Relaxed structures: Rh4CuZnGa2

The Cu and Ga atoms of Rh4CuZnGa2 were arranged in different patterns on the sites that they share. All patterns used one cell of 16 atoms with 6 of these sites, and the atoms and the lattice relaxed.

Rh4CuZnGa2 (P4/mmm), P4/mmm order with 100% unlike pairs, relaxed in r2SCAN (VASP):
{"group": "P4/mmm", "cell": {"a": 4.218, "c": 5.959}, "sites": [["Cu", "1a", 0, 0, 0], ["Ga", "1b", 0, 0, 0.5], ["Ga", "1c", 0.5, 0.5, 0], ["Rh", "4i", 0, 0.5, 0.249], ["Zn", "1d", 0.5, 0.5, 0.5]]}

Rh4CuZnGa2 (P4/mmm), P4/mmm order with 100% unlike pairs, relaxed in PBEsol (GPAW):
{"group": "P4/mmm", "cell": {"a": 4.211, "c": 5.949}, "sites": [["Cu", "1a", 0, 0, 0], ["Ga", "1b", 0, 0, 0.5], ["Ga", "1c", 0.5, 0.5, 0], ["Rh", "4i", 0, 0.5, 0.2491], ["Zn", "1d", 0.5, 0.5, 0.5]]}

Rh4CuZnGa2 (P4/mmm), P4/mmm order with 67% unlike pairs, relaxed in r2SCAN (VASP):
{"group": "P4/mmm", "cell": {"a": 4.219, "c": 5.964}, "sites": [["Cu", "1c", 0.5, 0.5, 0], ["Ga", "1a", 0, 0, 0], ["Ga", "1b", 0, 0, 0.5], ["Rh", "4i", 0, 0.5, 0.249], ["Zn", "1d", 0.5, 0.5, 0.5]]}

Rh4CuZnGa2 (P4/mmm), P4/mmm order with 67% unlike pairs, relaxed in PBEsol (GPAW):
{"group": "P4/mmm", "cell": {"a": 4.212, "c": 5.952}, "sites": [["Cu", "1c", 0.5, 0.5, 0], ["Ga", "1a", 0, 0, 0], ["Ga", "1b", 0, 0, 0.5], ["Rh", "4i", 0, 0.5, 0.2491], ["Zn", "1d", 0.5, 0.5, 0.5]]}

Rh4CuZnGa2 (I4mm), relaxed in PBEsol (GPAW):
{"group": "I4mm", "cell": {"a": 5.954, "c": 11.911}, "sites": [["Cu", "2a", 0, 0, 0.0028], ["Cu", "2a", 0, 0, 0.2475], ["Ga", "2a", 0, 0, 0.497], ["Ga", "2a", 0, 0, 0.7527], ["Ga", "4b", 0, 0.5, 0.0001], ["Rh", "8c", 0.2476, 0.2476, 0.624], ["Rh", "8c", 0.2499, 0.2499, 0.876], ["Zn", "4b", 0, 0.5, 0.25]]}

Rh4CuZnGa2 (P4/mmm), P4/mmm order with 33% unlike pairs, relaxed in r2SCAN (VASP):
{"group": "P4/mmm", "cell": {"a": 4.22, "c": 5.965}, "sites": [["Cu", "1b", 0, 0, 0.5], ["Ga", "1a", 0, 0, 0], ["Ga", "1c", 0.5, 0.5, 0], ["Rh", "4i", 0, 0.5, 0.2457], ["Zn", "1d", 0.5, 0.5, 0.5]]}

Rh4CuZnGa2 (P4/mmm), P4/mmm order with 33% unlike pairs, relaxed in PBEsol (GPAW):
{"group": "P4/mmm", "cell": {"a": 4.216, "c": 5.946}, "sites": [["Cu", "1b", 0, 0, 0.5], ["Ga", "1a", 0, 0, 0], ["Ga", "1c", 0.5, 0.5, 0], ["Rh", "4i", 0, 0.5, 0.2468], ["Zn", "1d", 0.5, 0.5, 0.5]]}
